Relaxed structures: ZnS

In ZnS, every Zn atom was replaced by Mg, Cd or Hg. Each began in the structure of ZnS, and the atoms and the lattice relaxed within its symmetry.

ZnS (P63mc), relaxed in optB86b-vdW (VASP):
{"group": "P6_3mc", "cell": {"a": 3.815, "c": 6.271}, "sites": [["S", "2b", "1/3", "2/3", 0.3744], ["Zn", "2b", "1/3", "2/3", 0.0006]]}

MgS (P63mc), relaxed in optB86b-vdW (VASP):
{"group": "P6_3mc", "cell": {"a": 4.029, "c": 6.455}, "sites": [["Mg", "2b", "1/3", "2/3", 0.9971], ["S", "2b", "1/3", "2/3", 0.3779]]}

MgS (P63mc), relaxed in TM (VASP):
{"group": "P6_3mc", "cell": {"a": 4.01, "c": 6.42}, "sites": [["Mg", "2b", "1/3", "2/3", 0.997], ["S", "2b", "1/3", "2/3", 0.378]]}

MgS (P63mc), relaxed in PBE0 (VASP):
{"group": "P6_3mc", "cell": {"a": 4.025, "c": 6.444}, "sites": [["Mg", "2b", "1/3", "2/3", 0.997], ["S", "2b", "1/3", "2/3", 0.378]]}

MgS (P63mc), relaxed in LDA (SIESTA):
{"group": "P6_3mc", "cell": {"a": 4.023, "c": 6.373}, "sites": [["Mg", "2b", "1/3", "2/3", 0.9956], ["S", "2b", "1/3", "2/3", 0.3794]]}

CdS (P63mc), relaxed in optB86b-vdW (VASP):
{"group": "P6_3mc", "cell": {"a": 4.164, "c": 6.791}, "sites": [["Cd", "2b", "1/3", "2/3", 0.9996], ["S", "2b", "1/3", "2/3", 0.3754]]}

CdS (P63mc), relaxed in PBE0 (VASP):
{"group": "P6_3mc", "cell": {"a": 4.169, "c": 6.777}, "sites": [["Cd", "2b", "1/3", "2/3", 0.9991], ["S", "2b", "1/3", "2/3", 0.3759]]}

HgS (P63mc), relaxed in optB86b-vdW (VASP):
{"group": "P6_3mc", "cell": {"a": 4.205, "c": 6.876}, "sites": [["Hg", "2b", "1/3", "2/3", 0.9998], ["S", "2b", "1/3", "2/3", 0.3752]]}

HgS (P63mc), relaxed in TM (VASP):
{"group": "P6_3mc", "cell": {"a": 4.193, "c": 6.821}, "sites": [["Hg", "2b", "1/3", "2/3", 0.9989], ["S", "2b", "1/3", "2/3", 0.3761]]}

HgS (P63mc), relaxed in HSE06 (VASP):
{"group": "P6_3mc", "cell": {"a": 4.197, "c": 6.839}, "sites": [["Hg", "2b", "1/3", "2/3", 0.9989], ["S", "2b", "1/3", "2/3", 0.3761]]}

HgS (P63mc), relaxed in PBE0 (VASP):
{"group": "P6_3mc", "cell": {"a": 4.195, "c": 6.836}, "sites": [["Hg", "2b", "1/3", "2/3", 0.9989], ["S", "2b", "1/3", "2/3", 0.3761]]}
